Tetragonal MgZnF4 from first principles

This crystal was built from CdZnF4 (I41/amd; itself made from CdF2 by substitution) by replacing Cd by Mg.

Structure relaxed by PBE in the program VASP. Also run on that structure: the hybrid HSE06@PBE (GPAW). Relaxed separately: the machine-learned potential SevenNet-0.

Computing times, on virtual CPUs of a shared server
Method | k-points | One run
PBE (VASP) | 7×7×7 | not given
HSE06@PBE (GPAW) | 4×4×4 | 9 min on 4 CPUs
SevenNet-0 | n/a | under 1 s on 1 CPU
One run is the wall time to compute the 12-atom cell from scratch, at fixed geometry with those k-points, plus any analysis of its bands, orbitals and charges, which differs between methods.

A machine-learned potential finds that this structure, once disturbed, distorts and gains at least 91 meV per atom.

Method | Band gap (eV) | Formation energy (eV/atom) | Volume per atom (Å³) | Harmonic-mean electron mass (m_e)
PBE | 4.33 | −2.772 | 10.65 | 0.468
HSE06@PBE | 6.58 | n/a | n/a | n/a
SevenNet-0 | n/a | −2.752 | 10.60 | n/a

In PBE the gap is direct; the valence edge is mainly F p; the conduction edge is mainly Zn s and F s.

At 0 K, SevenNet-0 finds it unstable, with imaginary vibration at the zone centre (down to 158i cm⁻¹).

The crystal is tetragonal (I41/amd). Its primitive cell in fractional coordinates:
a, b, c = 6.168, 6.168, 6.168 Å; α, β, γ = 131.8°, 131.8°, 70.55°
F 0.6296 0.625 0.5046
F 0.875 0.8796 0.5046
F 0.875 0.3704 0.9954
F 0.1204 0.625 0.9954
F 0.1204 0.125 0.4954
F 0.375 0.3704 0.4954
F 0.375 0.8796 0.0046
F 0.6296 0.125 0.0046
Zn 0.25 0.75 0.5
Zn 0.5 0.5 0
Mg 0 0 0
Mg 0.75 0.25 0.5

Mg has 8 F at 2.17 Å; Zn has 8 F at 2.19 Å.